Relaxed structures: CdMnO2

In CdMnO2, every Cd atom was replaced by Mg, Ca or Zn. Each began in the structure of CdMnO2, and the atoms and the lattice relaxed within its symmetry.

MgMnO2 (C2/m), spin-polarized, relaxed in PBE (VASP):
{"group": "C2/m", "cell": {"a": 5.266, "b": 3.081, "c": 5.379, "beta": 109.09}, "sites": [["Mg", "2a", 0, 0, 0], ["Mn", "2d", 0, 0.5, 0.5], ["O", "4i", 0.2456, 0.5, 0.2342]]}

CaMnO2 (C2/m), spin-polarized, relaxed in PBE (VASP):
{"group": "C2/m", "cell": {"a": 5.705, "b": 3.303, "c": 5.635, "beta": 109.96}, "sites": [["Ca", "2a", 0, 0, 0], ["Mn", "2d", 0, 0.5, 0.5], ["O", "4i", 0.244, 0, 0.7357]]}

ZnMnO2 (C2/m), spin-polarized, relaxed in PBE (VASP):
{"group": "C2/m", "cell": {"a": 5.33, "b": 3.128, "c": 5.404, "beta": 109.17}, "sites": [["Mn", "2d", 0, 0.5, 0.5], ["O", "4i", 0.2484, 0, 0.7555], ["Zn", "2a", 0, 0, 0]]}

MgMnO2 (C2/m), held on the lattice of CdMnO2, spin-polarized, relaxed in PBE (VASP):
{"group": "C2/m", "cell": {"a": 5.664, "b": 3.229, "c": 5.757, "beta": 110.16}, "sites": [["Mg", "2a", 0, 0, 0], ["Mn", "2d", 0, 0.5, 0.5], ["O", "4i", 0.2484, 0, 0.7626]]}
